Relaxed structures: GeSi2O6

A uniaxial stress strained GeSi2O6 along [010]. Positive strain is tensile. Indices refer to the conventional cell of the ordered crystal (C222). On the hexagonal axes of the simpler crystal in which Si and Ge aren't told apart, [010] is of the type <10-10>. The atoms and the rest of the lattice relaxed, so that the only stress is the imposed one.

GeSi2O6 (C222), +1% uniaxial strain along [010], relaxed in PBEsol (Quantum ESPRESSO):
{"group": "C222", "cell": {"a": 5.137, "b": 9.135, "c": 5.636}, "sites": [["Ge", "2c", 0, 0.5, 0.5], ["O", "4g", 0, 0.2173, 0], ["O", "8l", 0.2075, 0.3946, 0.6725], ["Si", "4k", 0.25, 0.25, 0.8348]]}

GeSi2O6 (C222), +2% uniaxial strain along [010], relaxed in PBEsol (Quantum ESPRESSO):
{"group": "C222", "cell": {"a": 5.132, "b": 9.226, "c": 5.605}, "sites": [["Ge", "2c", 0, 0.5, 0.5], ["O", "4g", 0, 0.2173, 0], ["O", "8l", 0.2069, 0.3938, 0.6716], ["Si", "4k", 0.25, 0.25, 0.8337]]}

GeSi2O6 (C222), +3% uniaxial strain along [010], relaxed in PBEsol (Quantum ESPRESSO):
{"group": "C222", "cell": {"a": 5.127, "b": 9.316, "c": 5.573}, "sites": [["Ge", "2c", 0, 0.5, 0.5], ["O", "4g", 0, 0.2174, 0], ["O", "8l", 0.2064, 0.393, 0.6707], ["Si", "4k", 0.25, 0.25, 0.8325]]}

GeSi2O6 (C222), +3% uniaxial strain along [010], other dimensions held, relaxed in PBEsol (Quantum ESPRESSO):
{"group": "C222", "cell": {"a": 5.143, "b": 9.316, "c": 5.667}, "sites": [["Ge", "2c", 0, 0.5, 0.5], ["O", "4g", 0, 0.2177, 0], ["O", "8l", 0.2028, 0.3924, 0.672], ["Si", "4k", 0.25, 0.25, 0.8338]]}
